Relaxed structures: PdP2

Biaxial strain was applied to PdP2 in the (001) plane. Positive strain is tensile. The atoms and the rest of the lattice relaxed, so that the only stress is the imposed one.

PdP2 (C2/c), +0.5% biaxial strain in the (001) plane, relaxed in PBEsol (VASP):
{"group": "C2/c", "cell": {"a": 6.812, "b": 5.875, "c": 5.844, "beta": 122.28}, "sites": [["P", "8f", 0.1893, 0.122, 0.835], ["Pd", "4d", 0.25, 0.25, 0.5]]}

PdP2 (C2/c), +0.5% biaxial strain in the (001) plane, relaxed in LDA (SIESTA):
{"group": "C2/c", "cell": {"a": 6.712, "b": 5.876, "c": 5.843, "beta": 122.34}, "sites": [["P", "8f", 0.1921, 0.1216, 0.3367], ["Pd", "4c", 0.25, 0.25, 0]]}

PdP2 (C2/c), +1% biaxial strain in the (001) plane, relaxed in PBEsol (VASP):
{"group": "C2/c", "cell": {"a": 6.846, "b": 5.904, "c": 5.833, "beta": 122.55}, "sites": [["P", "8f", 0.189, 0.1216, 0.335], ["Pd", "4c", 0.25, 0.25, 0]]}

PdP2 (C2/c), +1% biaxial strain in the (001) plane, relaxed in LDA (SIESTA):
{"group": "C2/c", "cell": {"a": 6.746, "b": 5.905, "c": 5.831, "beta": 122.6}, "sites": [["P", "8f", 0.1917, 0.1211, 0.8367], ["Pd", "4d", 0.25, 0.25, 0.5]]}

PdP2 (C2/c), +1.5% biaxial strain in the (001) plane, relaxed in PBEsol (VASP):
{"group": "C2/c", "cell": {"a": 6.879, "b": 5.933, "c": 5.823, "beta": 122.82}, "sites": [["P", "8f", 0.1886, 0.1212, 0.835], ["Pd", "4d", 0.25, 0.25, 0.5]]}

PdP2 (C2/c), +1.5% biaxial strain in the (001) plane, relaxed in PBE (GPAW):
{"group": "C2/c", "cell": {"a": 7.052, "b": 5.989, "c": 5.89, "beta": 122.56}, "sites": [["P", "8f", 0.185, 0.1227, 0.8334], ["Pd", "4d", 0.25, 0.25, 0.5]]}

PdP2 (C2/c), +1.5% biaxial strain in the (001) plane, relaxed in r2SCAN (VASP):
{"group": "C2/c", "cell": {"a": 6.996, "b": 5.947, "c": 5.853, "beta": 122.53}, "sites": [["P", "8f", 0.1848, 0.1235, 0.8339], ["Pd", "4d", 0.25, 0.25, 0.5]]}

PdP2 (C2/c), +1.5% biaxial strain in the (001) plane, relaxed in LDA (SIESTA):
{"group": "C2/c", "cell": {"a": 6.779, "b": 5.935, "c": 5.82, "beta": 122.87}, "sites": [["P", "8f", 0.1913, 0.1207, 0.8367], ["Pd", "4d", 0.25, 0.25, 0.5]]}

PdP2 (C2/c), +1.5% biaxial strain in the (001) plane, other dimensions held, relaxed in PBEsol (VASP):
{"group": "C2/c", "cell": {"a": 6.879, "b": 5.933, "c": 5.88, "beta": 122.4}, "sites": [["P", "8f", 0.1886, 0.1218, 0.3348], ["Pd", "4c", 0.25, 0.25, 0]]}

PdP2 (C2/c), +1.5% biaxial strain in the (001) plane, other dimensions held, relaxed in LDA (SIESTA):
{"group": "C2/c", "cell": {"a": 6.779, "b": 5.935, "c": 5.878, "beta": 122.45}, "sites": [["P", "8f", 0.1913, 0.1213, 0.3365], ["Pd", "4c", 0.25, 0.25, 0]]}
